Relaxed structures: Ag2Mo2O7

Biaxial strain was applied to Ag2Mo2O7 in the (100) plane. Positive strain is tensile. The atoms and the rest of the lattice relaxed, so that the only stress is the imposed one.

Ag2Mo2O7 (P-1), relaxed in HSE06:
{"group": "P-1", "cell": {"a": 6.042, "b": 7.673, "c": 7.701, "alpha": 117.39, "beta": 91.6, "gamma": 95.44}, "sites": [["Ag", "2i", 0.1017, 0.7479, 0.5245], ["Ag", "2i", 0.3875, 0.2515, 0.2505], ["Mo", "2i", 0.1387, 0.6895, 0.9859], ["Mo", "2i", 0.4036, 0.2824, 0.7655], ["O", "2i", 0.0339, 0.6317, 0.7522], ["O", "2i", 0.123, 0.3699, 0.9122], ["O", "2i", 0.1811, 0.94, 0.1021], ["O", "2i", 0.3018, 0.2819, 0.5525], ["O", "2i", 0.3023, 0.702, 0.2572], ["O", "2i", 0.3348, 0.0457, 0.7289], ["O", "2i", 0.437, 0.6169, 0.925]]}

Ag2Mo2O7 (P-1), relaxed in r2SCAN+rVV10:
{"group": "P-1", "cell": {"a": 6.01, "b": 7.186, "c": 7.649, "alpha": 61.99, "beta": 82.54, "gamma": 86.33}, "sites": [["Ag", "2i", 0.122, 0.7881, 0.4947], ["Ag", "2i", 0.41, 0.9994, 0.694], ["Mo", "2i", 0.1368, 0.281, 0.013], ["Mo", "2i", 0.396, 0.5095, 0.2308], ["O", "2i", 0.0149, 0.1165, 0.2573], ["O", "2i", 0.1218, 0.5571, 0.0893], ["O", "2i", 0.1862, 0.1197, 0.9057], ["O", "2i", 0.2828, 0.2955, 0.4525], ["O", "2i", 0.3056, 0.5336, 0.746], ["O", "2i", 0.3441, 0.7306, 0.266], ["O", "2i", 0.4341, 0.2991, 0.0825]]}

Ag2Mo2O7 (P-1), -2% biaxial strain in the (100) plane, relaxed in HSE06:
{"group": "P-1", "cell": {"a": 6.109, "b": 7.542, "c": 7.58, "alpha": 116.94, "beta": 94.22, "gamma": 91.85}, "sites": [["Ag", "2i", 0.0953, 0.5291, 0.7622], ["Ag", "2i", 0.3935, 0.2429, 0.2418], ["Mo", "2i", 0.1331, 0.9859, 0.6893], ["Mo", "2i", 0.4101, 0.766, 0.2831], ["O", "2i", 0.0321, 0.7486, 0.6335], ["O", "2i", 0.1255, 0.9128, 0.3697], ["O", "2i", 0.1711, 0.1044, 0.9412], ["O", "2i", 0.3005, 0.2622, 0.7026], ["O", "2i", 0.3023, 0.5485, 0.2781], ["O", "2i", 0.3477, 0.7364, 0.0463], ["O", "2i", 0.4313, 0.9223, 0.6141]]}

Ag2Mo2O7 (P-1), -2% biaxial strain in the (100) plane, relaxed in PBEsol:
{"group": "P-1", "cell": {"a": 6.081, "b": 7.265, "c": 7.438, "alpha": 117.11, "beta": 94.78, "gamma": 95.11}, "sites": [["Ag", "2i", 0.1577, 0.6995, 0.5036], ["Ag", "2i", 0.3993, 0.3136, 0.3074], ["Mo", "2i", 0.1457, 0.7065, 0.992], ["Mo", "2i", 0.3834, 0.2641, 0.7729], ["O", "2i", 0.0235, 0.6207, 0.7364], ["O", "2i", 0.1169, 0.3544, 0.9112], ["O", "2i", 0.1955, 0.9712, 0.0912], ["O", "2i", 0.2738, 0.258, 0.5437], ["O", "2i", 0.3165, 0.7177, 0.2532], ["O", "2i", 0.3249, 0.0101, 0.7337], ["O", "2i", 0.439, 0.6191, 0.9153]]}

Ag2Mo2O7 (P-1), -2% biaxial strain in the (100) plane, relaxed in r2SCAN:
{"group": "P-1", "cell": {"a": 6.108, "b": 7.182, "c": 7.535, "alpha": 117.72, "beta": 94.2, "gamma": 93.2}, "sites": [["Ag", "2i", 0.1217, 0.7239, 0.5097], ["Ag", "2i", 0.4101, 0.3018, 0.3008], ["Mo", "2i", 0.1339, 0.7039, 0.9875], ["Mo", "2i", 0.3987, 0.2627, 0.7695], ["O", "2i", 0.015, 0.626, 0.7405], ["O", "2i", 0.1218, 0.3536, 0.91], ["O", "2i", 0.1822, 0.9713, 0.0958], ["O", "2i", 0.2811, 0.2508, 0.5444], ["O", "2i", 0.3084, 0.7185, 0.2578], ["O", "2i", 0.3495, 0.0091, 0.7397], ["O", "2i", 0.4292, 0.6162, 0.9157]]}

Ag2Mo2O7 (P-1), -2% biaxial strain in the (100) plane, relaxed in r2SCAN+rVV10:
{"group": "P-1", "cell": {"a": 6.108, "b": 7.044, "c": 7.494, "alpha": 62.0, "beta": 83.5, "gamma": 87.19}, "sites": [["Ag", "2i", 0.1072, 0.774, 0.4892], ["Ag", "2i", 0.411, 0.9975, 0.6941], ["Mo", "2i", 0.1322, 0.2811, 0.0127], ["Mo", "2i", 0.4047, 0.5115, 0.2299], ["O", "2i", 0.0189, 0.1141, 0.2623], ["O", "2i", 0.1241, 0.5602, 0.0892], ["O", "2i", 0.181, 0.1163, 0.9043], ["O", "2i", 0.2856, 0.2991, 0.4563], ["O", "2i", 0.3031, 0.5359, 0.74], ["O", "2i", 0.3563, 0.7413, 0.2582], ["O", "2i", 0.4298, 0.2997, 0.0843]]}

Ag2Mo2O7 (P-1), -1% biaxial strain in the (100) plane, relaxed in HSE06:
{"group": "P-1", "cell": {"a": 6.065, "b": 7.619, "c": 7.657, "alpha": 116.96, "beta": 94.91, "gamma": 91.96}, "sites": [["Ag", "2i", 0.1044, 0.5267, 0.7526], ["Ag", "2i", 0.3867, 0.2459, 0.2477], ["Mo", "2i", 0.1367, 0.9863, 0.6893], ["Mo", "2i", 0.4042, 0.7653, 0.2838], ["O", "2i", 0.0308, 0.7514, 0.6339], ["O", "2i", 0.1235, 0.9118, 0.3705], ["O", "2i", 0.1777, 0.1034, 0.939], ["O", "2i", 0.2987, 0.5498, 0.281], ["O", "2i", 0.3032, 0.2589, 0.7], ["O", "2i", 0.3396, 0.7325, 0.0482], ["O", "2i", 0.4341, 0.9235, 0.6158]]}

Ag2Mo2O7 (P-1), -1% biaxial strain in the (100) plane, relaxed in PBEsol:
{"group": "P-1", "cell": {"a": 6.032, "b": 7.338, "c": 7.514, "alpha": 117.12, "beta": 94.94, "gamma": 95.91}, "sites": [["Ag", "2i", 0.1551, 0.7002, 0.503], ["Ag", "2i", 0.397, 0.3151, 0.308], ["Mo", "2i", 0.1486, 0.7054, 0.9907], ["Mo", "2i", 0.3787, 0.2649, 0.7717], ["O", "2i", 0.0198, 0.6199, 0.7379], ["O", "2i", 0.1142, 0.3559, 0.9106], ["O", "2i", 0.2017, 0.9682, 0.0897], ["O", "2i", 0.2711, 0.2627, 0.5452], ["O", "2i", 0.3136, 0.0116, 0.7285], ["O", "2i", 0.3191, 0.716, 0.2514], ["O", "2i", 0.4419, 0.6198, 0.9164]]}

Ag2Mo2O7 (P-1), -1% biaxial strain in the (100) plane, relaxed in r2SCAN:
{"group": "P-1", "cell": {"a": 6.061, "b": 7.254, "c": 7.612, "alpha": 117.72, "beta": 94.06, "gamma": 93.8}, "sites": [["Ag", "2i", 0.1243, 0.7179, 0.5072], ["Ag", "2i", 0.4089, 0.3009, 0.3005], ["Mo", "2i", 0.1367, 0.7039, 0.9876], ["Mo", "2i", 0.3955, 0.2631, 0.7693], ["O", "2i", 0.0159, 0.6264, 0.7428], ["O", "2i", 0.1209, 0.355, 0.9102], ["O", "2i", 0.1849, 0.9693, 0.095], ["O", "2i", 0.2824, 0.256, 0.5472], ["O", "2i", 0.3085, 0.7173, 0.255], ["O", "2i", 0.3426, 0.0099, 0.7342], ["O", "2i", 0.4325, 0.6179, 0.9176]]}

Ag2Mo2O7 (P-1), -1% biaxial strain in the (100) plane, relaxed in r2SCAN+rVV10:
{"group": "P-1", "cell": {"a": 6.058, "b": 7.115, "c": 7.569, "alpha": 62.0, "beta": 83.07, "gamma": 86.84}, "sites": [["Ag", "2i", 0.1157, 0.7823, 0.4918], ["Ag", "2i", 0.4105, 0.9985, 0.6944], ["Mo", "2i", 0.1344, 0.2812, 0.0128], ["Mo", "2i", 0.4004, 0.5101, 0.2305], ["O", "2i", 0.0166, 0.115, 0.2596], ["O", "2i", 0.123, 0.5584, 0.0894], ["O", "2i", 0.1833, 0.1186, 0.9046], ["O", "2i", 0.2839, 0.2974, 0.4548], ["O", "2i", 0.3043, 0.5351, 0.7429], ["O", "2i", 0.351, 0.7359, 0.2617], ["O", "2i", 0.4317, 0.2995, 0.0835]]}

Ag2Mo2O7 (P-1), +1% biaxial strain in the (100) plane, relaxed in HSE06:
{"group": "P-1", "cell": {"a": 6.004, "b": 7.774, "c": 7.809, "alpha": 117.03, "beta": 97.65, "gamma": 91.57}, "sites": [["Ag", "2i", 0.1115, 0.5187, 0.735], ["Ag", "2i", 0.3691, 0.2561, 0.2652], ["Mo", "2i", 0.1495, 0.99, 0.6909], ["Mo", "2i", 0.3931, 0.7652, 0.287], ["O", "2i", 0.0422, 0.7577, 0.6341], ["O", "2i", 0.1173, 0.911, 0.3712], ["O", "2i", 0.2013, 0.1038, 0.9377], ["O", "2i", 0.2989, 0.5574, 0.2979], ["O", "2i", 0.3085, 0.2542, 0.6969], ["O", "2i", 0.3102, 0.7176, 0.051], ["O", "2i", 0.4462, 0.9311, 0.6213]]}

Ag2Mo2O7 (P-1), +1% biaxial strain in the (100) plane, relaxed in PBEsol:
{"group": "P-1", "cell": {"a": 5.966, "b": 7.487, "c": 7.665, "alpha": 117.12, "beta": 94.85, "gamma": 98.2}, "sites": [["Ag", "2i", 0.1596, 0.6965, 0.5001], ["Ag", "2i", 0.3894, 0.3179, 0.3092], ["Mo", "2i", 0.1577, 0.7041, 0.99], ["Mo", "2i", 0.3675, 0.2676, 0.7709], ["O", "2i", 0.0216, 0.6194, 0.742], ["O", "2i", 0.1083, 0.3583, 0.9106], ["O", "2i", 0.2192, 0.9642, 0.0891], ["O", "2i", 0.2679, 0.2734, 0.5505], ["O", "2i", 0.2849, 0.0154, 0.7189], ["O", "2i", 0.3259, 0.7136, 0.2474], ["O", "2i", 0.4502, 0.6229, 0.9202]]}

Ag2Mo2O7 (P-1), +1% biaxial strain in the (100) plane, relaxed in r2SCAN:
{"group": "P-1", "cell": {"a": 5.976, "b": 7.399, "c": 7.766, "alpha": 117.74, "beta": 93.85, "gamma": 95.18}, "sites": [["Ag", "2i", 0.1301, 0.7079, 0.5032], ["Ag", "2i", 0.4039, 0.303, 0.3016], ["Mo", "2i", 0.1426, 0.7035, 0.9874], ["Mo", "2i", 0.3876, 0.2643, 0.7686], ["O", "2i", 0.0158, 0.6265, 0.7471], ["O", "2i", 0.1183, 0.3574, 0.9103], ["O", "2i", 0.1932, 0.9651, 0.0934], ["O", "2i", 0.2823, 0.2661, 0.5526], ["O", "2i", 0.3108, 0.7145, 0.2497], ["O", "2i", 0.326, 0.0122, 0.7242], ["O", "2i", 0.4391, 0.6218, 0.9213]]}

Ag2Mo2O7 (P-1), +1% biaxial strain in the (100) plane, relaxed in r2SCAN+rVV10:
{"group": "P-1", "cell": {"a": 5.968, "b": 7.257, "c": 7.72, "alpha": 62.02, "beta": 82.11, "gamma": 85.85}, "sites": [["Ag", "2i", 0.1243, 0.7921, 0.4965], ["Ag", "2i", 0.4101, 0.9998, 0.6943], ["Mo", "2i", 0.1387, 0.2812, 0.0125], ["Mo", "2i", 0.3933, 0.5082, 0.2312], ["O", "2i", 0.0141, 0.1183, 0.2545], ["O", "2i", 0.1212, 0.5557, 0.0893], ["O", "2i", 0.1881, 0.1217, 0.9055], ["O", "2i", 0.2835, 0.2922, 0.4498], ["O", "2i", 0.3057, 0.5331, 0.7483], ["O", "2i", 0.3378, 0.7239, 0.2716], ["O", "2i", 0.4366, 0.299, 0.0802]]}

Ag2Mo2O7 (P-1), +2% biaxial strain in the (100) plane, relaxed in HSE06:
{"group": "P-1", "cell": {"a": 5.991, "b": 7.853, "c": 7.888, "alpha": 117.06, "beta": 99.11, "gamma": 91.31}, "sites": [["Ag", "2i", 0.1187, 0.5175, 0.732], ["Ag", "2i", 0.3495, 0.2546, 0.2708], ["Mo", "2i", 0.1569, 0.9928, 0.6915], ["Mo", "2i", 0.386, 0.764, 0.2907], ["O", "2i", 0.0475, 0.7642, 0.64], ["O", "2i", 0.1133, 0.9101, 0.373], ["O", "2i", 0.2148, 0.1109, 0.9369], ["O", "2i", 0.2938, 0.5602, 0.3048], ["O", "2i", 0.2959, 0.7132, 0.0551], ["O", "2i", 0.3139, 0.2536, 0.6921], ["O", "2i", 0.4507, 0.9334, 0.6225]]}

Ag2Mo2O7 (P-1), +2% biaxial strain in the (100) plane, relaxed in PBEsol:
{"group": "P-1", "cell": {"a": 5.934, "b": 7.564, "c": 7.741, "alpha": 117.11, "beta": 94.64, "gamma": 99.37}, "sites": [["Ag", "2i", 0.1596, 0.696, 0.4992], ["Ag", "2i", 0.3864, 0.318, 0.3094], ["Mo", "2i", 0.1619, 0.7038, 0.9901], ["Mo", "2i", 0.363, 0.2687, 0.77], ["O", "2i", 0.0217, 0.6197, 0.7447], ["O", "2i", 0.1059, 0.3595, 0.91], ["O", "2i", 0.2277, 0.9629, 0.0906], ["O", "2i", 0.2669, 0.2788, 0.5536], ["O", "2i", 0.2722, 0.0166, 0.7134], ["O", "2i", 0.328, 0.7125, 0.2459], ["O", "2i", 0.454, 0.6247, 0.9228]]}

Ag2Mo2O7 (P-1), +2% biaxial strain in the (100) plane, relaxed in r2SCAN+rVV10:
{"group": "P-1", "cell": {"a": 5.926, "b": 7.327, "c": 7.796, "alpha": 62.03, "beta": 81.47, "gamma": 85.15}, "sites": [["Ag", "2i", 0.1291, 0.7961, 0.499], ["Ag", "2i", 0.4071, 0.9993, 0.6933], ["Mo", "2i", 0.1419, 0.2812, 0.0128], ["Mo", "2i", 0.3884, 0.5074, 0.2316], ["O", "2i", 0.0136, 0.1203, 0.2526], ["O", "2i", 0.1196, 0.5547, 0.0891], ["O", "2i", 0.1925, 0.1229, 0.9063], ["O", "2i", 0.2824, 0.2904, 0.4471], ["O", "2i", 0.3077, 0.5315, 0.7512], ["O", "2i", 0.3279, 0.7181, 0.2761], ["O", "2i", 0.4395, 0.2988, 0.0789]]}

Ag2Mo2O7 (P-1), +2% biaxial strain in the (100) plane, other dimensions held, relaxed in HSE06:
{"group": "P-1", "cell": {"a": 6.033, "b": 7.851, "c": 7.889, "alpha": 116.97, "beta": 96.36, "gamma": 91.97}, "sites": [["Ag", "2i", 0.1153, 0.5296, 0.7521], ["Ag", "2i", 0.3544, 0.2335, 0.2516], ["Mo", "2i", 0.1457, 0.9948, 0.69], ["Mo", "2i", 0.3937, 0.76, 0.2957], ["O", "2i", 0.0382, 0.7708, 0.6509], ["O", "2i", 0.1181, 0.9093, 0.376], ["O", "2i", 0.1956, 0.1209, 0.9335], ["O", "2i", 0.2916, 0.5551, 0.3037], ["O", "2i", 0.3108, 0.2581, 0.6866], ["O", "2i", 0.3187, 0.7164, 0.0632], ["O", "2i", 0.4387, 0.9311, 0.6195]]}

Ag2Mo2O7 (P-1), +2% biaxial strain in the (100) plane, other dimensions held, relaxed in PBEsol:
{"group": "P-1", "cell": {"a": 6.002, "b": 7.562, "c": 7.742, "alpha": 117.1, "beta": 95.01, "gamma": 97.16}, "sites": [["Ag", "2i", 0.1556, 0.6983, 0.503], ["Ag", "2i", 0.3896, 0.3155, 0.3045], ["Mo", "2i", 0.1533, 0.7019, 0.9911], ["Mo", "2i", 0.3723, 0.2711, 0.77], ["O", "2i", 0.0214, 0.6204, 0.7452], ["O", "2i", 0.1109, 0.359, 0.9098], ["O", "2i", 0.2108, 0.9589, 0.092], ["O", "2i", 0.2761, 0.2837, 0.5545], ["O", "2i", 0.2927, 0.02, 0.7112], ["O", "2i", 0.3228, 0.7088, 0.2463], ["O", "2i", 0.4474, 0.6245, 0.9237]]}

Ag2Mo2O7 (P-1), +2% biaxial strain in the (100) plane, other dimensions held, relaxed in r2SCAN:
{"group": "P-1", "cell": {"a": 6.019, "b": 7.475, "c": 7.843, "alpha": 117.7, "beta": 94.02, "gamma": 94.57}, "sites": [["Ag", "2i", 0.1287, 0.7106, 0.5074], ["Ag", "2i", 0.4002, 0.2912, 0.2891], ["Mo", "2i", 0.1391, 0.6999, 0.988], ["Mo", "2i", 0.391, 0.27, 0.7667], ["O", "2i", 0.0161, 0.6288, 0.7507], ["O", "2i", 0.1196, 0.3598, 0.9101], ["O", "2i", 0.1873, 0.959, 0.0974], ["O", "2i", 0.2866, 0.2766, 0.555], ["O", "2i", 0.3102, 0.709, 0.2503], ["O", "2i", 0.3285, 0.0196, 0.7189], ["O", "2i", 0.4358, 0.6222, 0.9239]]}

Ag2Mo2O7 (P-1), +2% biaxial strain in the (100) plane, other dimensions held, relaxed in r2SCAN+rVV10:
{"group": "P-1", "cell": {"a": 6.012, "b": 7.332, "c": 7.802, "alpha": 61.99, "beta": 82.29, "gamma": 86.18}, "sites": [["Ag", "2i", 0.1256, 0.7946, 0.4944], ["Ag", "2i", 0.4079, 0.9996, 0.7022], ["Mo", "2i", 0.1368, 0.2848, 0.0124], ["Mo", "2i", 0.3943, 0.5028, 0.2324], ["O", "2i", 0.0143, 0.1203, 0.2518], ["O", "2i", 0.1214, 0.5538, 0.0896], ["O", "2i", 0.1851, 0.1299, 0.9032], ["O", "2i", 0.2863, 0.2865, 0.447], ["O", "2i", 0.3071, 0.5367, 0.7488], ["O", "2i", 0.3374, 0.7136, 0.2762], ["O", "2i", 0.4343, 0.3008, 0.0784]]}
